YRu3AlSb (P-6m2)

This crystal was built from YRu3AlBi (P-6m2; itself made from LaRu3Si2 by substitution) by replacing Bi by Sb.

Structure relaxed by PBEsol in our DFT code. Also run on that structure: MGGAC (VASP). Relaxed separately: the hybrid HSE06 (our DFT code) and the machine-learned potential PET-OMat-S.

Computing times, on virtual CPUs of a shared Intel Xeon server
Method | k-points | One run
PBEsol (our DFT code) | 7×7×9 | 2.3 min on 2 CPUs
MGGAC (VASP) | 7×7×9 | not given
revTPSS (VASP) | 7×7×9 | not given
HSEsol (our DFT code) | 6×6×7 | 7.8 min on 6 CPUs
HSE06 (our DFT code) | 6×6×7 | 2.6 min on 16 CPUs
RPA@r2SCAN (VASP) | n/a | not given
PET-OMat-S | n/a | under 1 s on 1 CPU
One run is the wall time to compute the 6-atom cell from scratch, at fixed geometry with those k-points, plus any analysis of its bands, orbitals and charges, which differs between methods. The RPA's time for a cell covers about twenty starts of its program, on the primitive cell and several k-meshes, which count as one run.

HSE06 tends to make a metal's bands too wide and its moments too large, so a GGA is often nearer to measurement. MGGAC is a meta-GGA whose exchange comes from a model hole and depends on the kinetic energy density alone. The density of states is a broadened average over interpolated bands, and can be 20% or more from the value at the Fermi level itself. The spins were started parallel, and another order may lie lower.

The crystal is hexagonal (P-6m2). Its primitive cell in fractional coordinates:
a, b, c = 5.566, 5.566, 3.978 Å; α, β, γ = 90°, 90°, 120°
Al 0 0 0
Y 0.6667 0.3333 0
Ru 0.6796 0.8398 0.5
Ru 0.1602 0.8398 0.5
Ru 0.1602 0.3204 0.5
Sb 0.3333 0.6667 0

Method | Formation energy (eV/atom) | Spin moment per atom (μB) | Volume per atom (Å³) | Density of states at E_F (states/eV per atom)
PBEsol | −0.283 | 0.06 | 17.79 | 0.96
HSE06 | n/a | 0.21 | n/a | 0.46
PET-OMat-S | −0.289 | n/a | 18.33 | n/a
MGGAC | n/a | 0.23 | n/a | 0.74

It has no band gap in PBEsol, and the states at the Fermi level are mainly Ru d. It has none in HSEsol or HSE06 either. With 10×10×12 k-points in place of 7×7×9, PBEsol gives a density of states at E_F of 1.04 states/eV per atom.

At 0 K, PET-OMat-S finds it unstable, with imaginary vibration at the zone centre (down to 59i cm⁻¹). The RPA's numerical error is about 5 meV per atom in a crystal with a clear gap and 15 in one without, or at times three times that, so it doesn't resolve smaller differences. In RPA@r2SCAN (VASP), at the PBEsol geometry and so with some strain energy, this crystal's formation energy from the elements is −0.327 eV/atom.